Relaxed structures: SnSi5C4Ge2

In SnSi5C4Ge2, one C atom in 16 (site 1 of 4) was replaced by B, N or As. All runs used one cell of 48 atoms, in which the atoms and the lattice relaxed.

SnSi5C4Ge2 (Pmm2), relaxed in r2SCAN:
{"group": "Pmm2", "cell": {"a": 3.396, "b": 3.418, "c": 14.777}, "sites": [["C", "1a", 0, 0, 0.3346], ["C", "1a", 0, 0, 0.6506], ["C", "1d", 0.5, 0.5, 0.1995], ["C", "1d", 0.5, 0.5, 0.4683], ["Ge", "1a", 0, 0, 0.0268], ["Ge", "1d", 0.5, 0.5, 0.8223], ["Si", "1b", 0, 0.5, 0.1305], ["Si", "1b", 0, 0.5, 0.4024], ["Si", "1b", 0, 0.5, 0.7161], ["Si", "1c", 0.5, 0, 0.2669], ["Si", "1c", 0.5, 0, 0.9236], ["Sn", "1c", 0.5, 0, 0.5584]]}

SnSi5C4Ge2 (Pmm2), relaxed in PBEsol:
{"group": "Pmm2", "cell": {"a": 3.38, "b": 3.381, "c": 14.886}, "sites": [["C", "1a", 0, 0, 0.3507], ["C", "1a", 0, 0, 0.6649], ["C", "1d", 0.5, 0.5, 0.5323], ["C", "1d", 0.5, 0.5, 0.7995], ["Ge", "1a", 0, 0, 0.973], ["Ge", "1d", 0.5, 0.5, 0.1791], ["Si", "1b", 0, 0.5, 0.0761], ["Si", "1b", 0, 0.5, 0.732], ["Si", "1c", 0.5, 0, 0.2865], ["Si", "1c", 0.5, 0, 0.5974], ["Si", "1c", 0.5, 0, 0.8659], ["Sn", "1b", 0, 0.5, 0.4425]]}

SnSi5C4Ge2 (Pmm2), relaxed in HSE06:
{"group": "Pmm2", "cell": {"a": 3.401, "b": 3.414, "c": 14.709}, "sites": [["C", "1a", 0, 0, 0.3349], ["C", "1a", 0, 0, 0.6494], ["C", "1d", 0.5, 0.5, 0.2004], ["C", "1d", 0.5, 0.5, 0.4683], ["Ge", "1a", 0, 0, 0.0271], ["Ge", "1d", 0.5, 0.5, 0.8215], ["Si", "1b", 0, 0.5, 0.1314], ["Si", "1b", 0, 0.5, 0.4023], ["Si", "1b", 0, 0.5, 0.7157], ["Si", "1c", 0.5, 0, 0.2674], ["Si", "1c", 0.5, 0, 0.9236], ["Sn", "1c", 0.5, 0, 0.558]]}

B substituting for C (site 1 of 4) in SnSi5C4Ge2 (Pmm2), 1 in 16, relaxed in r2SCAN:
{"group": "Fmm2", "cell": {"a": 6.822, "b": 13.623, "c": 29.759}, "sites": [["B", "4a", 0, 0, 0.7236], ["C", "4a", 0, 0, 0.2249], ["C", "4a", 0, 0, 0.3593], ["C", "4a", 0, 0, 0.8592], ["C", "8c", 0, 0.2479, 0.2249], ["C", "8c", 0, 0.2493, 0.8602], ["C", "16e", 0.2481, 0.1266, 0.2935], ["C", "16e", 0.2498, 0.1245, 0.9502], ["Ge", "4a", 0, 0, 0.0357], ["Ge", "4a", 0, 0, 0.536], ["Ge", "8c", 0, 0.2474, 0.5348], ["Ge", "16e", 0.2455, 0.1251, 0.1373], ["Si", "8b", 0.25, 0.25, 0.1906], ["Si", "8b", 0.25, 0.25, 0.3272], ["Si", "8b", 0.25, 0.25, 0.4825], ["Si", "8c", 0, 0.1246, 0.5873], ["Si", "8c", 0, 0.1249, 0.2592], ["Si", "8c", 0, 0.1264, 0.759], ["Si", "8c", 0, 0.1278, 0.0852], ["Si", "8d", 0.2423, 0, 0.1901], ["Si", "8d", 0.2494, 0, 0.8262], ["Si", "8d", 0.25, 0, 0.4831], ["Sn", "8c", 0, 0.1243, 0.9043], ["Sn", "8c", 0, 0.1248, 0.4042]]}

B substituting for C (site 1 of 4) in SnSi5C4Ge2 (Pmm2), 1 in 16, relaxed in PBEsol:
{"group": "Fmm2", "cell": {"a": 6.787, "b": 13.487, "c": 29.979}, "sites": [["B", "4a", 0, 0, 0.7239], ["C", "4a", 0, 0, 0.2255], ["C", "4a", 0, 0, 0.3589], ["C", "4a", 0, 0, 0.8588], ["C", "8c", 0, 0.248, 0.2255], ["C", "8c", 0, 0.2493, 0.8598], ["C", "16e", 0.2483, 0.1265, 0.2936], ["C", "16e", 0.2498, 0.1246, 0.9496], ["Ge", "4a", 0, 0, 0.0351], ["Ge", "4a", 0, 0, 0.5356], ["Ge", "8c", 0, 0.246, 0.5342], ["Ge", "16e", 0.2442, 0.1253, 0.1374], ["Si", "8b", 0.25, 0.25, 0.1923], ["Si", "8b", 0.25, 0.25, 0.3273], ["Si", "8b", 0.25, 0.25, 0.4812], ["Si", "8c", 0, 0.1243, 0.5878], ["Si", "8c", 0, 0.1248, 0.2599], ["Si", "8c", 0, 0.1264, 0.7597], ["Si", "8c", 0, 0.1285, 0.0849], ["Si", "8d", 0.2419, 0, 0.1915], ["Si", "8d", 0.2495, 0, 0.8263], ["Si", "8d", 0.2499, 0, 0.4819], ["Sn", "8c", 0, 0.1242, 0.904], ["Sn", "8c", 0, 0.1248, 0.4039]]}

B substituting for C (site 1 of 4) in SnSi5C4Ge2 (Pmm2), 1 in 16, relaxed in HSE06:
{"group": "Fmm2", "cell": {"a": 6.813, "b": 13.617, "c": 29.68}, "sites": [["B", "4a", 0, 0, 0.724], ["C", "4a", 0, 0, 0.2253], ["C", "4a", 0, 0, 0.3593], ["C", "4a", 0, 0, 0.8592], ["C", "8c", 0, 0.2479, 0.2254], ["C", "8c", 0, 0.2492, 0.8602], ["C", "16e", 0.2481, 0.1266, 0.2937], ["C", "16e", 0.2499, 0.1245, 0.9496], ["Ge", "4a", 0, 0, 0.0355], ["Ge", "4a", 0, 0, 0.5359], ["Ge", "8c", 0, 0.2472, 0.5345], ["Ge", "16e", 0.2452, 0.1252, 0.1376], ["Si", "8b", 0.25, 0.25, 0.1912], ["Si", "8b", 0.25, 0.25, 0.3272], ["Si", "8b", 0.25, 0.25, 0.4821], ["Si", "8c", 0, 0.1247, 0.5873], ["Si", "8c", 0, 0.1248, 0.2595], ["Si", "8c", 0, 0.1266, 0.7593], ["Si", "8c", 0, 0.128, 0.0851], ["Si", "8d", 0.2417, 0, 0.1904], ["Si", "8d", 0.2493, 0, 0.8261], ["Si", "8d", 0.2499, 0, 0.4827], ["Sn", "8c", 0, 0.1242, 0.904], ["Sn", "8c", 0, 0.1248, 0.4039]]}

N substituting for C (site 1 of 4) in SnSi5C4Ge2 (Pmm2), 1 in 16, relaxed in r2SCAN:
{"group": "Fmm2", "cell": {"a": 6.803, "b": 13.692, "c": 29.41}, "sites": [["C", "4a", 0, 0, 0.1411], ["C", "4a", 0, 0, 0.2754], ["C", "4a", 0, 0, 0.6409], ["C", "8c", 0, 0.2494, 0.2754], ["C", "8c", 0, 0.2494, 0.1415], ["C", "16e", 0.2485, 0.124, 0.7082], ["C", "16e", 0.2498, 0.1252, 0.5497], ["Ge", "4a", 0, 0, 0.4636], ["Ge", "4a", 0, 0, 0.9643], ["Ge", "8c", 0, 0.2488, 0.4634], ["Ge", "16e", 0.2473, 0.1245, 0.8611], ["N", "4a", 0, 0, 0.7749], ["Si", "8b", 0.25, 0.25, 0.0168], ["Si", "8b", 0.25, 0.25, 0.1742], ["Si", "8b", 0.25, 0.25, 0.31], ["Si", "8c", 0, 0.1239, 0.4122], ["Si", "8c", 0, 0.1243, 0.2418], ["Si", "8c", 0, 0.1247, 0.9135], ["Si", "8c", 0, 0.1276, 0.7416], ["Si", "8d", 0.2482, 0, 0.3091], ["Si", "8d", 0.2493, 0, 0.517], ["Si", "8d", 0.2498, 0, 0.6737], ["Sn", "8c", 0, 0.1249, 0.0957], ["Sn", "8c", 0, 0.1254, 0.5959]]}

N substituting for C (site 1 of 4) in SnSi5C4Ge2 (Pmm2), 1 in 16, relaxed in PBEsol:
{"group": "Fmm2", "cell": {"a": 6.762, "b": 13.596, "c": 29.577}, "sites": [["C", "4a", 0, 0, 0.2252], ["C", "4a", 0, 0, 0.3586], ["C", "4a", 0, 0, 0.8588], ["C", "8c", 0, 0.2491, 0.2251], ["C", "8c", 0, 0.2494, 0.3582], ["C", "16e", 0.2485, 0.124, 0.792], ["C", "16e", 0.2498, 0.1252, 0.9497], ["Ge", "4a", 0, 0, 0.0361], ["Ge", "4a", 0, 0, 0.5351], ["Ge", "8c", 0, 0.2484, 0.0362], ["Ge", "16e", 0.2466, 0.1242, 0.6394], ["N", "4a", 0, 0, 0.7259], ["Si", "8b", 0.25, 0.25, 0.1913], ["Si", "8b", 0.25, 0.25, 0.3257], ["Si", "8b", 0.25, 0.25, 0.482], ["Si", "8c", 0, 0.1238, 0.0881], ["Si", "8c", 0, 0.1242, 0.2586], ["Si", "8c", 0, 0.1247, 0.5865], ["Si", "8c", 0, 0.1276, 0.7587], ["Si", "8d", 0.2487, 0, 0.9817], ["Si", "8d", 0.2494, 0, 0.1927], ["Si", "8d", 0.2497, 0, 0.8262], ["Sn", "8c", 0, 0.125, 0.4037], ["Sn", "8c", 0, 0.1254, 0.9035]]}

N substituting for C (site 1 of 4) in SnSi5C4Ge2 (Pmm2), 1 in 16, relaxed in HSE06:
{"group": "Fmm2", "cell": {"a": 6.848, "b": 13.647, "c": 29.2}, "sites": [["C", "4a", 0, 0, 0.225], ["C", "4a", 0, 0, 0.3588], ["C", "4a", 0, 0, 0.859], ["C", "8c", 0, 0.2494, 0.3584], ["C", "8c", 0, 0.2497, 0.225], ["C", "16e", 0.2484, 0.1239, 0.7917], ["C", "16e", 0.2498, 0.1252, 0.9496], ["Ge", "4a", 0, 0, 0.0357], ["Ge", "4a", 0, 0, 0.535], ["Ge", "8c", 0, 0.2485, 0.036], ["Ge", "16e", 0.2471, 0.1246, 0.6388], ["N", "4a", 0, 0, 0.7256], ["Si", "8b", 0.25, 0.25, 0.1905], ["Si", "8b", 0.25, 0.25, 0.3258], ["Si", "8b", 0.25, 0.25, 0.4836], ["Si", "8c", 0, 0.1237, 0.088], ["Si", "8c", 0, 0.1244, 0.2585], ["Si", "8c", 0, 0.1248, 0.5866], ["Si", "8c", 0, 0.127, 0.7587], ["Si", "8d", 0.2481, 0, 0.1914], ["Si", "8d", 0.2494, 0, 0.9832], ["Si", "8d", 0.25, 0, 0.8264], ["Sn", "8c", 0, 0.1249, 0.4042], ["Sn", "8c", 0, 0.1255, 0.9041]]}

As substituting for C (site 1 of 4) in SnSi5C4Ge2 (Pmm2), 1 in 16, relaxed in r2SCAN:
{"group": "Fmm2", "cell": {"a": 6.923, "b": 13.82, "c": 29.554}, "sites": [["As", "4a", 0, 0, 0.7199], ["C", "4a", 0, 0, 0.2252], ["C", "4a", 0, 0, 0.3595], ["C", "4a", 0, 0, 0.8597], ["C", "8c", 0, 0.2447, 0.2255], ["C", "8c", 0, 0.2493, 0.8611], ["C", "16e", 0.2484, 0.1272, 0.2945], ["C", "16e", 0.2491, 0.1242, 0.9502], ["Ge", "4a", 0, 0, 0.0361], ["Ge", "4a", 0, 0, 0.5355], ["Ge", "8c", 0, 0.2448, 0.5335], ["Ge", "16e", 0.2437, 0.1311, 0.1358], ["Si", "8b", 0.25, 0.25, 0.1912], ["Si", "8b", 0.25, 0.25, 0.3294], ["Si", "8b", 0.25, 0.25, 0.4827], ["Si", "8c", 0, 0.1235, 0.5868], ["Si", "8c", 0, 0.1241, 0.2598], ["Si", "8c", 0, 0.1313, 0.0834], ["Si", "8c", 0, 0.142, 0.7636], ["Si", "8d", 0.2045, 0, 0.1816], ["Si", "8d", 0.2488, 0, 0.8276], ["Si", "8d", 0.249, 0, 0.9839], ["Sn", "8c", 0, 0.1239, 0.9054], ["Sn", "8c", 0, 0.1242, 0.4054]]}

As substituting for C (site 1 of 4) in SnSi5C4Ge2 (Pmm2), 1 in 16, relaxed in PBEsol:
{"group": "Fmm2", "cell": {"a": 6.847, "b": 13.801, "c": 29.685}, "sites": [["As", "4a", 0, 0, 0.72], ["C", "4a", 0, 0, 0.2263], ["C", "4a", 0, 0, 0.3593], ["C", "4a", 0, 0, 0.8595], ["C", "8c", 0, 0.2444, 0.2263], ["C", "8c", 0, 0.2493, 0.8609], ["C", "16e", 0.2482, 0.127, 0.2948], ["C", "16e", 0.249, 0.1241, 0.9499], ["Ge", "4a", 0, 0, 0.0365], ["Ge", "4a", 0, 0, 0.5359], ["Ge", "8c", 0, 0.2434, 0.5334], ["Ge", "16e", 0.2421, 0.1323, 0.1366], ["Si", "8b", 0.25, 0.25, 0.1928], ["Si", "8b", 0.25, 0.25, 0.3291], ["Si", "8b", 0.25, 0.25, 0.481], ["Si", "8c", 0, 0.1234, 0.5872], ["Si", "8c", 0, 0.1237, 0.2603], ["Si", "8c", 0, 0.1324, 0.0829], ["Si", "8c", 0, 0.1422, 0.764], ["Si", "8d", 0.2015, 0, 0.1819], ["Si", "8d", 0.2487, 0, 0.9824], ["Si", "8d", 0.2488, 0, 0.8272], ["Sn", "8c", 0, 0.1238, 0.9046], ["Sn", "8c", 0, 0.1241, 0.4047]]}

As substituting for C (site 1 of 4) in SnSi5C4Ge2 (Pmm2), 1 in 16, relaxed in HSE06:
{"group": "Fmm2", "cell": {"a": 6.92, "b": 13.788, "c": 29.478}, "sites": [["As", "4a", 0, 0, 0.7201], ["C", "4a", 0, 0, 0.2257], ["C", "4a", 0, 0, 0.3595], ["C", "4a", 0, 0, 0.8597], ["C", "8c", 0, 0.2446, 0.226], ["C", "8c", 0, 0.2492, 0.8611], ["C", "16e", 0.2484, 0.1271, 0.2947], ["C", "16e", 0.2491, 0.1242, 0.9496], ["Ge", "4a", 0, 0, 0.0358], ["Ge", "4a", 0, 0, 0.5351], ["Ge", "8c", 0, 0.2443, 0.5331], ["Ge", "16e", 0.2433, 0.1315, 0.136], ["Si", "8b", 0.25, 0.25, 0.1919], ["Si", "8b", 0.25, 0.25, 0.3294], ["Si", "8b", 0.25, 0.25, 0.4821], ["Si", "8c", 0, 0.1233, 0.587], ["Si", "8c", 0, 0.124, 0.2602], ["Si", "8c", 0, 0.1318, "1/12"], ["Si", "8c", 0, 0.142, 0.764], ["Si", "8d", 0.2036, 0, 0.182], ["Si", "8d", 0.2487, 0, 0.8276], ["Si", "8d", 0.2488, 0, 0.9835], ["Sn", "8c", 0, 0.1238, 0.9051], ["Sn", "8c", 0, 0.1242, 0.4051]]}
